Tetragonal Sr2Zn4Ga3Sn from first principles

The starting structure is a calculated one from the Alexandria database (agm004526342).

Structure relaxed by r2SCAN in the program VASP. Relaxed separately: PBEsol (VASP) and the machine-learned potential PET-MAD-S 1.6.

Computing times, on virtual CPUs of a shared Intel Xeon server
Method | k-points | One run
r2SCAN (VASP) | 7×7×3 | not given
r2SCAN (GPAW) | 7×7×3 | 4.9 min on 8 CPUs
PBEsol (VASP) | 7×7×3 | not given
TPSS (VASP) | 7×7×3 | not given
MN15-L (VASP) | 7×7×3 | not given
HSE06 (VASP) | 8×8×4 | not given
PET-MAD-S 1.6 | n/a | under 1 s on 1 CPU
One run is the wall time to compute the 10-atom cell from scratch, at fixed geometry with those k-points, plus any analysis of its bands, orbitals and charges, which differs between methods. HSE06 (VASP) takes its exact exchange from every second k-point along each axis.

The density of states is a broadened average over interpolated bands, and can be 20% or more from the value at the Fermi level itself.

Property | r2SCAN | PBEsol | PET-MAD-S 1.6
Formation energy (eV/atom) | −0.394 | −0.369 | −0.417
Volume per atom (Å³) | 21.17 | 20.68 | 21.02
Bulk modulus (GPa) | n/a | n/a | 54
Density of states at E_F (states/eV per atom) | 0.34 | 0.35 | n/a

It has no band gap in r2SCAN. It has none in HSE06 either.

At 0 K, PET-MAD-S 1.6 finds no imaginary vibration in a supercell of 40 atoms.

{"space_group": "P-4m2 (No. 115)", "abc_angstrom": [4.398, 4.398, 10.947], "angles": [90, 90, 90], "sites": [["Zn", "1a", 0, 0, 0], ["Zn", "1b", 0.5, 0.5, 0], ["Zn", "2g", 0.5, 0, 0.3531], ["Ga", "1c", 0.5, 0.5, 0.5], ["Ga", "2g", 0.5, 0, 0.1241], ["Sr", "2g", 0, 0.5, 0.2391], ["Sn", "1d", 0, 0, 0.5]]}